Relaxed structures: VHfSSe3

A uniaxial stress strained VHfSSe3 along [11-20]. Positive strain is tensile. The atoms and the rest of the lattice relaxed, so that the only stress is the imposed one.

VHfSSe3 (P3m1), -2% uniaxial strain along [11-20], spin-polarized, relaxed in PBE+D3(BJ) (VASP):
{"group": "Cm", "cell": {"a": 6.124, "b": 3.453, "c": 11.774, "beta": 90.42}, "sites": [["Hf", "2a", 0.4998, 0.5, 0.492], ["S", "2a", 0.1674, 0.5, 0.3661], ["Se", "2a", 0.166, 0.5, 0.8748], ["Se", "2a", 0.3333, 0, 0.6365], ["Se", "2a", 0.3336, 0, 0.1289], ["V", "2a", 0.4998, 0.5, 0.0017]]}

VHfSSe3 (P3m1), -1% uniaxial strain along [11-20], spin-polarized, relaxed in PBE+D3(BJ) (VASP):
{"group": "Cm", "cell": {"a": 6.114, "b": 3.488, "c": 11.741, "beta": 90.21}, "sites": [["Hf", "2a", 0.4998, 0.5, 0.4921], ["S", "2a", 0.1671, 0.5, 0.3664], ["Se", "2a", 0.1663, 0.5, 0.8749], ["Se", "2a", 0.3333, 0, 0.6363], ["Se", "2a", 0.3335, 0, 0.1286], ["V", "2a", 0.4999, 0.5, 0.0017]]}

VHfSSe3 (P3m1), +1% uniaxial strain along [11-20], spin-polarized, relaxed in PBE+D3(BJ) (VASP):
{"group": "Cm", "cell": {"a": 6.092, "b": 3.559, "c": 11.687, "beta": 90.2}, "sites": [["Hf", "2a", 0.4998, 0.5, 0.4921], ["S", "2a", 0.3338, 0, 0.367], ["Se", "2a", 0.1667, 0.5, 0.636], ["Se", "2a", 0.1668, 0.5, 0.128], ["Se", "2a", 0.333, 0, 0.8753], ["V", "2a", 0.4999, 0.5, 0.0016]]}

VHfSSe3 (P3m1), +2% uniaxial strain along [11-20], spin-polarized, relaxed in PBE+D3(BJ) (VASP):
{"group": "Cm", "cell": {"a": 6.075, "b": 3.594, "c": 11.661, "beta": 90.43}, "sites": [["Hf", "2a", 0.4997, 0.5, 0.4921], ["S", "2a", 0.3342, 0, 0.3673], ["Se", "2a", 0.1668, 0.5, 0.6359], ["Se", "2a", 0.1669, 0.5, 0.1277], ["Se", "2a", 0.3327, 0, 0.8755], ["V", "2a", 0.4998, 0.5, 0.0016]]}

VHfSSe3 (P3m1), +2% uniaxial strain along [11-20], other dimensions held, spin-polarized, relaxed in PBE+D3(BJ) (VASP):
{"group": "Cm", "cell": {"a": 6.103, "b": 3.594, "c": 11.714, "beta": 90.0}, "sites": [["Hf", "2a", 0.0001, 0, 0.4921], ["S", "2a", 0.3357, 0, 0.3682], ["Se", "2a", 0.1653, 0.5, 0.127], ["Se", "2a", 0.1656, 0.5, 0.6351], ["Se", "2a", 0.3338, 0, 0.8761], ["V", "2a", 0.4995, 0.5, 0.0015]]}
